Relaxed structures: Pb2FeBiO6

Hydrostatic pressure was applied to Pb2FeBiO6. The atoms and the lattice relaxed at each pressure.

Pb2FeBiO6 (Fm-3m), at 2.5 GPa, spin-polarized, not the ground state, relaxed in PBEsol (VASP):
{"group": "Fm-3m", "cell": {"a": 8.087}, "sites": [["Bi", "4b", 0, 0, 0.5], ["Fe", "4a", 0, 0, 0], ["O", "24e", 0, 0, 0.2288], ["Pb", "8c", 0.25, 0.25, 0.25]]}

Pb2FeBiO6 (Fm-3m), at 5 GPa, spin-polarized, not the ground state, relaxed in PBEsol (VASP):
{"group": "Fm-3m", "cell": {"a": 8.042}, "sites": [["Bi", "4b", 0, 0, 0.5], ["Fe", "4a", 0, 0, 0], ["O", "24e", 0, 0, 0.2292], ["Pb", "8c", 0.25, 0.25, 0.25]]}

Pb2FeBiO6 (Fm-3m), at 7.5 GPa, spin-polarized, not the ground state, relaxed in PBEsol (VASP):
{"group": "Fm-3m", "cell": {"a": 8.0}, "sites": [["Bi", "4b", 0, 0, 0.5], ["Fe", "4a", 0, 0, 0], ["O", "24e", 0, 0, 0.2296], ["Pb", "8c", 0.25, 0.25, 0.25]]}
